Crystal record: HfTaAl4 (F-43m)

This crystal was built from HfZrAl4 (F-43m) by replacing Zr by Ta.

r2SCAN: meta-GGA DFT (our DFT code), gave the structure
HSE06: hybrid DFT (our DFT code), relaxed for itself

Computing times, on virtual CPUs of a shared AMD EPYC server
Method | k-points | One run
r2SCAN (our DFT code) | 9×9×9 | 29 s on 1 CPU
MS-B86bl (VASP) | 9×9×9 | not given
SCAN (VASP) | 9×9×9 | not given
HSE06 (our DFT code) | 7×7×7 | 40 s on 4 CPUs
One run is the wall time to compute the 6-atom cell from scratch, at fixed geometry with those k-points, plus any analysis of its bands, orbitals and charges, which differs between methods.

The plasma energy is the unscreened one, from the bands' slopes on the Fermi surface, which was sampled on a fine grid of its own, and not on the k-mesh. It is not the plasmon's energy, which is shifted by transitions between bands. Among metals that have been measured, Drude fits to optical data mostly come within 10% of such values for simple and noble metals. They are up to about 40% lower for transition metals and their compounds, and lower still for strongly correlated ones. Spin-orbit coupling can matter with Hf and Ta: in tests on metals with 5d elements, it lowered the plasma energy by 5% typically and 17% at most. The resistivity is only the part that phonons cause in a perfect, ordered crystal, by the Boltzmann equation with harmonic phonons and no thermal expansion. In tests, half of 74 compounds measured 1.1 to 2 times r2SCAN's value, or 1.2 to 2.1 times PBEsol's, in part from their defects. A quarter measured more, carbides often several times as much, and a few about a third less than was computed. Spin-orbit coupling is left out, and can matter with Hf or Ta: in tests with Ta, W, Re, Ir and Pt, leaving it out put the resistivity 4 to 36% low. HSE06 tends to make a metal's bands too wide and its moments too large, so a GGA is often nearer to measurement.

{"space_group": "F-43m (No. 216)", "abc_angstrom": [7.31, 7.31, 7.31], "angles": [90, 90, 90], "sites": [["Al", "16e", 0.1252, 0.1252, 0.6252], ["Ta", "4c", 0.25, 0.25, 0.25], ["Hf", "4a", 0, 0, 0]]}

At 0 K, r2SCAN finds no imaginary vibration in a supercell of 48 atoms.

Property | r2SCAN | HSE06
Formation energy (eV/atom) | −0.376 | −0.368
Volume per atom (Å³) | 16.28 | 16.34
Resistivity from phonons at 300 K (mean over directions), in μΩ cm | 18.5 | n/a
Drude plasma energy (mean over directions), in eV | 4.31 | n/a

It has no band gap in r2SCAN, and the states at the Fermi level are mainly Hf d, Ta d and Al p. It has none in HSE06 either.